Relaxed structures: Nb3N5

Films of Nb3N5 with (001) faces were cut to different thicknesses. Each has the bulk's composition, and bare surfaces. The in-plane lattice was held at the bulk's, and all atoms relaxed.

Nb3N5 (Cmcm), relaxed in PBE (GPAW):
{"group": "Cmcm", "cell": {"a": 3.882, "b": 10.301, "c": 10.317}, "sites": [["N", "4c", 0, 0.2359, 0.25], ["N", "8f", 0, 0.0467, 0.6197], ["N", "8f", 0, 0.3091, 0.5746], ["Nb", "4c", 0, 0.2031, 0.75], ["Nb", "8f", 0, 0.131, 0.059]]}

The (001) surface of Nb3N5 (Cmcm), 5.2 Å film, relaxed in PBE (GPAW):
8
Lattice="5.5043 -0.0018 0 -1.3677 3.633 0 0 0 16.9495" pbc="T T F"
N 3.205 1.207 6.376
Nb 2.862 3.151 6.787
N 0.467 0.176 7.034
Nb 1.582 0.595 8.475
N 1.774 2.742 8.475
N 0.467 0.176 9.916
Nb 2.862 3.151 10.163
N 3.205 1.207 10.573

The (001) surface of Nb3N5 (Cmcm), 10.3 Å film, relaxed in PBE (GPAW):
16
Lattice="5.5043 -0.0018 0 -1.3677 3.633 0 0 0 22.1177" pbc="T T F"
N 2.941 1.107 6.498
Nb 2.789 3.124 6.747
N 0.316 0.119 7.201
Nb 1.793 0.675 8.303
N 1.806 2.754 8.384
N 0.42 0.158 9.824
N 2.967 1.117 10.247
Nb 2.822 3.136 10.597
Nb 1.315 0.495 11.521
N 1.17 2.514 11.87
N 3.717 3.473 12.294
N 2.331 0.877 13.734
Nb 2.344 2.956 13.815
N 3.82 3.512 14.917
Nb 1.348 0.508 15.371
N 1.196 2.524 15.619

The (001) surface of Nb3N5 (Cmcm), 15.5 Å film, relaxed in PBE (GPAW):
24
Lattice="5.5043 -0.0018 0 -1.3677 3.633 0 0 0 27.286" pbc="T T F"
N 2.988 1.125 6.512
Nb 2.845 3.145 6.748
N 0.365 0.137 7.209
Nb 1.852 0.697 8.323
N 1.864 2.776 8.394
N 0.464 0.175 9.831
N 3 1.129 10.234
Nb 2.882 3.159 10.508
Nb 1.312 0.494 11.614
N 1.195 2.524 11.826
N 3.723 3.476 12.293
N 2.319 0.873 13.643
Nb 2.215 2.908 13.643
N 3.723 3.476 14.993
N 1.195 2.524 15.46
Nb 1.312 0.494 15.672
Nb 2.882 3.159 16.778
N 3 1.129 17.052
N 0.464 0.175 17.455
N 1.864 2.776 18.892
Nb 1.852 0.697 18.963
N 0.365 0.137 20.077
Nb 2.845 3.145 20.538
N 2.988 1.125 20.774
